Computed properties of Y7InO12 (Pm)

This crystal was derived from Y2O3 (P21/m) by replacing 12.5% of the Y by In in an ordered pattern.

The geometry is from r2SCAN (VASP, 520 eV cutoff) under symmetry constraints. Values from PBEsol (VASP) and the machine-learned potential SevenNet-0 follow a separate relaxation.

Computing times, on virtual CPUs of a shared server
Method | k-points | One run
r2SCAN (VASP) | 3×7×3 | not given
r2SCAN (GPAW) | 3×7×3 | 32 min on 8 CPUs
PBEsol (VASP) | 3×7×3 | not given
revTPSS (VASP) | 3×7×3 | not given
SevenNet-0 | n/a | under 1 s on 1 CPU
One run is the wall time to compute the 20-atom cell from scratch, at fixed geometry with those k-points, plus any analysis of its bands, orbitals and charges, which differs between methods.

The crystal is monoclinic (Pm). Its primitive cell in extended XYZ format, in Å:
20
Lattice="-2.6263 8.7424 0 0 0 3.3791 9.2249 -0.0825 0" pbc="T T T"
O 8.174 0.257 0.845
O 7.229 5.179 2.534
O 6.548 2.007 2.534
O 5.123 6.047 0.845
O 4.413 3.676 2.534
O 3.706 0.781 0.845
O 2.807 7.87 2.534
O 2.241 5.051 0.845
O 1.57 2.652 2.534
O 0.005 6.621 0.845
O -0.585 3.436 0.845
O -1.683 8.328 2.534
In 6.968 7.059 0.845
Y 6.368 3.899 0.845
Y 6.014 0.492 0.845
Y 3.702 5.822 2.534
Y 2.957 2.897 0.845
Y 0.525 8.175 2.534
Y 0.276 4.782 2.534
Y -0.373 1.568 2.534

At 0 K, SevenNet-0 finds a vibration that is very soft or unstable.

Property | r2SCAN | PBEsol | SevenNet-0
Band gap (eV) | 3.51 | 2.90 | n/a
Formation energy (eV/atom) | −3.584 | −3.356 | −3.248
Volume per atom (Å³) | 13.59 | 13.35 | 14.02
Harmonic-mean electron mass (m_e) | 0.875 | 0.851 | n/a
Harmonic-mean hole mass (m_e) | 1.27 | 1.17 | n/a

In r2SCAN the gap is direct; the valence edge is mainly O p; the conduction edge is mainly Y d.